Relaxed structures: Zr2ZnIn

In Zr2ZnIn, every Zn atom was replaced by Mg or Al. Each began in the structure of Zr2ZnIn, and the atoms and the lattice relaxed within its symmetry.

Zr2ZnIn (I4/mmm), relaxed in LDA (VASP):
{"group": "I4/mmm", "cell": {"a": 4.291, "c": 8.275}, "sites": [["In", "2b", 0, 0, 0.5], ["Zn", "2a", 0, 0, 0], ["Zr", "4d", 0, 0.5, 0.25]]}

Zr2ZnIn (I4/mmm), relaxed in BEEF-vdW (VASP):
{"group": "I4/mmm", "cell": {"a": 4.41, "c": 8.499}, "sites": [["In", "2b", 0, 0, 0.5], ["Zn", "2a", 0, 0, 0], ["Zr", "4d", 0, 0.5, 0.25]]}

Zr2ZnIn (I4/mmm), relaxed in r2SCAN+SOC (our DFT code):
{"group": "I4/mmm", "cell": {"a": 4.387, "c": 8.39}, "sites": [["In", "2b", 0, 0, 0.5], ["Zn", "2a", 0, 0, 0], ["Zr", "4d", 0, 0.5, 0.25]]}

Zr2ZnIn (I4/mmm), relaxed in HSE06 (our DFT code):
{"group": "I4/mmm", "cell": {"a": 4.392, "c": 8.407}, "sites": [["In", "2b", 0, 0, 0.5], ["Zn", "2a", 0, 0, 0], ["Zr", "4d", 0, 0.5, 0.25]]}

Zr2ZnIn (I4/mmm), relaxed in HISS (our DFT code):
{"group": "I4/mmm", "cell": {"a": 4.394, "c": 8.379}, "sites": [["In", "2b", 0, 0, 0.5], ["Zn", "2a", 0, 0, 0], ["Zr", "4d", 0, 0.5, 0.25]]}

Zr2MgIn (I4/mmm), relaxed in LDA (VASP):
{"group": "I4/mmm", "cell": {"a": 4.321, "c": 8.785}, "sites": [["In", "2b", 0, 0, 0.5], ["Mg", "2a", 0, 0, 0], ["Zr", "4d", 0, 0.5, 0.25]]}

Zr2MgIn (I4/mmm), relaxed in BEEF-vdW (VASP):
{"group": "I4/mmm", "cell": {"a": 4.44, "c": 8.982}, "sites": [["In", "2b", 0, 0, 0.5], ["Mg", "2a", 0, 0, 0], ["Zr", "4d", 0, 0.5, 0.25]]}

Zr2MgIn (I4/mmm), relaxed in HSE06 (our DFT code):
{"group": "I4/mmm", "cell": {"a": 4.426, "c": 8.876}, "sites": [["In", "2b", 0, 0, 0.5], ["Mg", "2a", 0, 0, 0], ["Zr", "4d", 0, 0.5, 0.25]]}

Zr2MgIn (I4/mmm), relaxed in HISS (our DFT code):
{"group": "I4/mmm", "cell": {"a": 4.443, "c": 8.817}, "sites": [["In", "2b", 0, 0, 0.5], ["Mg", "2a", 0, 0, 0], ["Zr", "4d", 0, 0.5, 0.25]]}

Zr2AlIn (I4/mmm), relaxed in LDA (VASP):
{"group": "I4/mmm", "cell": {"a": 4.284, "c": 8.531}, "sites": [["Al", "2a", 0, 0, 0], ["In", "2b", 0, 0, 0.5], ["Zr", "4d", 0, 0.5, 0.25]]}

Zr2AlIn (I4/mmm), relaxed in BEEF-vdW (VASP):
{"group": "I4/mmm", "cell": {"a": 4.384, "c": 8.694}, "sites": [["Al", "2a", 0, 0, 0], ["In", "2b", 0, 0, 0.5], ["Zr", "4d", 0, 0.5, 0.25]]}

Zr2AlIn (I4/mmm), relaxed in r2SCAN+SOC (our DFT code):
{"group": "I4/mmm", "cell": {"a": 4.358, "c": 8.676}, "sites": [["Al", "2a", 0, 0, 0], ["In", "2b", 0, 0, 0.5], ["Zr", "4d", 0, 0.5, 0.25]]}

Zr2AlIn (I4/mmm), relaxed in HISS (our DFT code):
{"group": "I4/mmm", "cell": {"a": 4.345, "c": 8.673}, "sites": [["Al", "2a", 0, 0, 0], ["In", "2b", 0, 0, 0.5], ["Zr", "4d", 0, 0.5, 0.25]]}

Zr2AlIn (I4/mmm), held on the lattice of Zr2ZnIn, relaxed in r2SCAN (our DFT code):
{"group": "I4/mmm", "cell": {"a": 4.386, "c": 8.398}, "sites": [["Al", "2a", 0, 0, 0], ["In", "2b", 0, 0, 0.5], ["Zr", "4d", 0, 0.5, 0.25]]}

Zr2AlIn (I4/mmm), held on the lattice of Zr2ZnIn, relaxed in PBEsol (our DFT code):
{"group": "I4/mmm", "cell": {"a": 4.33, "c": 8.347}, "sites": [["Al", "2a", 0, 0, 0], ["In", "2b", 0, 0, 0.5], ["Zr", "4d", 0, 0.5, 0.25]]}

Zr2AlIn (I4/mmm), held on the lattice of Zr2ZnIn, relaxed in LDA (VASP):
{"group": "I4/mmm", "cell": {"a": 4.291, "c": 8.276}, "sites": [["Al", "2a", 0, 0, 0], ["In", "2b", 0, 0, 0.5], ["Zr", "4d", 0, 0.5, 0.25]]}

Zr2AlIn (I4/mmm), held on the lattice of Zr2ZnIn, relaxed in BEEF-vdW (VASP):
{"group": "I4/mmm", "cell": {"a": 4.41, "c": 8.5}, "sites": [["Al", "2a", 0, 0, 0], ["In", "2b", 0, 0, 0.5], ["Zr", "4d", 0, 0.5, 0.25]]}

Zr2AlIn (I4/mmm), held on the lattice of Zr2ZnIn, relaxed in r2SCAN+SOC (our DFT code):
{"group": "I4/mmm", "cell": {"a": 4.387, "c": 8.39}, "sites": [["Al", "2a", 0, 0, 0], ["In", "2b", 0, 0, 0.5], ["Zr", "4d", 0, 0.5, 0.25]]}

Zr2AlIn (I4/mmm), held on the lattice of Zr2ZnIn, relaxed in HSE06 (our DFT code):
{"group": "I4/mmm", "cell": {"a": 4.392, "c": 8.408}, "sites": [["Al", "2a", 0, 0, 0], ["In", "2b", 0, 0, 0.5], ["Zr", "4d", 0, 0.5, 0.25]]}

Zr2AlIn (I4/mmm), held on the lattice of Zr2ZnIn, relaxed in HISS (our DFT code):
{"group": "I4/mmm", "cell": {"a": 4.393, "c": 8.379}, "sites": [["Al", "2a", 0, 0, 0], ["In", "2b", 0, 0, 0.5], ["Zr", "4d", 0, 0.5, 0.25]]}
